Relaxed structures: CaZn2Al2

In CaZn2Al2, a fraction x of the Al atoms was replaced by Ga. Every composition used one cell of 10 atoms with 4 of these sites, and the atoms and the lattice relaxed.

CaZn2Al2 (Fmmm), relaxed in PBEsol (our DFT code):
{"group": "Fmmm", "cell": {"a": 5.766, "b": 5.769, "c": 11.237}, "sites": [["Al", "8f", 0.25, 0.25, 0.25], ["Ca", "4a", 0, 0, 0], ["Zn", "8i", 0, 0, 0.3916]]}

CaZn2Al2 (Fmmm), relaxed in SOGGA (VASP):
{"group": "Fmmm", "cell": {"a": 5.751, "b": 5.752, "c": 11.243}, "sites": [["Al", "8f", 0.25, 0.25, 0.25], ["Ca", "4a", 0, 0, 0], ["Zn", "8i", 0, 0, 0.3919]]}

CaZn2Al2 (Fmmm), relaxed in r2SCAN (our DFT code):
{"group": "Fmmm", "cell": {"a": 5.801, "b": 5.809, "c": 11.27}, "sites": [["Al", "8f", 0.25, 0.25, 0.25], ["Ca", "4a", 0, 0, 0], ["Zn", "8i", 0, 0, 0.3909]]}

CaZn2Al2 (Fmmm), relaxed in HSE06 (our DFT code):
{"group": "Fmmm", "cell": {"a": 5.794, "b": 5.808, "c": 11.591}, "sites": [["Al", "8f", 0.25, 0.25, 0.25], ["Ca", "4a", 0, 0, 0], ["Zn", "8i", 0, 0, 0.3923]]}

CaZn2Al2 (Fmmm), relaxed in LDA (CP2K):
{"group": "Fmmm", "cell": {"a": 5.696, "b": 5.698, "c": 11.105}, "sites": [["Al", "8f", 0.25, 0.25, 0.25], ["Ca", "4a", 0, 0, 0], ["Zn", "8i", 0, 0, 0.3915]]}

Ca2Zn4Al3Ga (C222), relaxed in r2SCAN (our DFT code):
{"group": "C222", "cell": {"a": 5.788, "b": 11.259, "c": 5.795}, "sites": [["Al", "2a", 0, 0, 0], ["Al", "2c", 0, 0.5, 0.5], ["Al", "2d", 0, 0, 0.5], ["Ca", "4k", 0.25, 0.25, 0.751], ["Ga", "2b", 0, 0.5, 0], ["Zn", "8l", 0.25, 0.141, 0.2495]]}

Ca2Zn4Al3Ga (C222), relaxed in LDA (CP2K):
{"group": "C222", "cell": {"a": 5.679, "b": 11.112, "c": 5.677}, "sites": [["Al", "2a", 0, 0, 0], ["Al", "2b", 0, 0.5, 0], ["Al", "2c", 0, 0.5, 0.5], ["Ca", "4k", 0.25, 0.25, 0.749], ["Ga", "2d", 0, 0, 0.5], ["Zn", "8l", 0.25, 0.3583, 0.2504]]}

CaZn2AlGa (F222), relaxed in PBEsol (our DFT code):
{"group": "F222", "cell": {"a": 5.727, "b": 5.733, "c": 11.244}, "sites": [["Al", "4c", 0.25, 0.25, 0.25], ["Ca", "4a", 0, 0, 0], ["Ga", "4d", 0.25, 0.25, 0.75], ["Zn", "8g", 0, 0, 0.3919]]}

CaZn2AlGa (F222), relaxed in SOGGA (VASP):
{"group": "F222", "cell": {"a": 5.701, "b": 5.711, "c": 11.251}, "sites": [["Al", "4c", 0.25, 0.25, 0.25], ["Ca", "4a", 0, 0, 0], ["Ga", "4d", 0.25, 0.25, 0.75], ["Zn", "8g", 0, 0, 0.3922]]}

CaZn2AlGa (F222), relaxed in r2SCAN (our DFT code):
{"group": "F222", "cell": {"a": 5.773, "b": 5.777, "c": 11.258}, "sites": [["Al", "4d", 0.25, 0.25, 0.75], ["Ca", "4a", 0, 0, 0], ["Ga", "4c", 0.25, 0.25, 0.25], ["Zn", "8g", 0, 0, 0.3911]]}

CaZn2AlGa (F222), relaxed in LDA (CP2K):
{"group": "F222", "cell": {"a": 5.652, "b": 5.661, "c": 11.125}, "sites": [["Al", "4c", 0.25, 0.25, 0.25], ["Ca", "4a", 0, 0, 0], ["Ga", "4d", 0.25, 0.25, 0.75], ["Zn", "8g", 0, 0, 0.392]]}

Ca2Zn4AlGa3 (C222), relaxed in r2SCAN (our DFT code):
{"group": "C222", "cell": {"a": 5.784, "b": 11.187, "c": 5.797}, "sites": [["Al", "2a", 0, 0, 0], ["Ca", "4k", 0.25, 0.25, 0.7492], ["Ga", "2b", 0, 0.5, 0], ["Ga", "2c", 0, 0.5, 0.5], ["Ga", "2d", 0, 0, 0.5], ["Zn", "8l", 0.2498, 0.3593, 0.2508]]}

Ca2Zn4AlGa3 (C222), relaxed in LDA (CP2K):
{"group": "C222", "cell": {"a": 5.673, "b": 11.05, "c": 5.674}, "sites": [["Al", "2c", 0, 0.5, 0.5], ["Ca", "4k", 0.25, 0.25, 0.7508], ["Ga", "2a", 0, 0, 0], ["Ga", "2b", 0, 0.5, 0], ["Ga", "2d", 0, 0, 0.5], ["Zn", "8l", 0.2498, 0.1415, 0.2493]]}

CaZn2Ga2 (Fmmm), relaxed in PBEsol (our DFT code):
{"group": "Fmmm", "cell": {"a": 5.763, "b": 5.775, "c": 11.072}, "sites": [["Ca", "4a", 0, 0, 0], ["Ga", "8f", 0.25, 0.25, 0.25], ["Zn", "8i", 0, 0, 0.3908]]}

CaZn2Ga2 (Fmmm), relaxed in SOGGA (VASP):
{"group": "Fmmm", "cell": {"a": 5.721, "b": 5.728, "c": 11.108}, "sites": [["Ca", "4a", 0, 0, 0], ["Ga", "8f", 0.25, 0.25, 0.25], ["Zn", "8i", 0, 0, 0.3913]]}

CaZn2Ga2 (Fmmm), relaxed in LDA (CP2K):
{"group": "Fmmm", "cell": {"a": 5.686, "b": 5.7, "c": 10.967}, "sites": [["Ca", "4a", 0, 0, 0], ["Ga", "8f", 0.25, 0.25, 0.25], ["Zn", "8i", 0, 0, 0.391]]}
